Relaxed structures: Sr2ZnN2

In Sr2ZnN2, every Zn atom was replaced by Ca or Hg. Each began in the structure of Sr2ZnN2, and the atoms and the lattice relaxed within its symmetry.

Sr2ZnN2 (I4/mmm), relaxed in PW91 (SIESTA):
{"group": "I4/mmm", "cell": {"a": 3.856, "c": 12.945}, "sites": [["N", "4e", 0, 0, 0.1433], ["Sr", "4e", 0, 0, 0.3412], ["Zn", "2a", 0, 0, 0]]}

Sr2CaN2 (I4/mmm), unstable to distortion according to a learned potential, relaxed in r2SCAN (VASP):
{"group": "I4/mmm", "cell": {"a": 3.823, "c": 15.307}, "sites": [["Ca", "2a", 0, 0, 0], ["N", "4e", 0, 0, 0.1501], ["Sr", "4e", 0, 0, 0.3262]]}

Sr2CaN2 (I4/mmm), unstable to distortion according to a learned potential, relaxed in PW91 (SIESTA):
{"group": "I4/mmm", "cell": {"a": 3.829, "c": 15.331}, "sites": [["Ca", "2a", 0, 0, 0], ["N", "4e", 0, 0, 0.15], ["Sr", "4e", 0, 0, 0.3272]]}

Sr2HgN2 (I4/mmm), relaxed in r2SCAN (VASP):
{"group": "I4/mmm", "cell": {"a": 3.867, "c": 13.629}, "sites": [["Hg", "2a", 0, 0, 0], ["N", "4e", 0, 0, 0.1521], ["Sr", "4e", 0, 0, 0.3363]]}

Sr2HgN2 (I4/mmm), relaxed in PW91 (SIESTA):
{"group": "I4/mmm", "cell": {"a": 3.853, "c": 13.707}, "sites": [["Hg", "2a", 0, 0, 0], ["N", "4e", 0, 0, 0.1523], ["Sr", "4e", 0, 0, 0.3366]]}
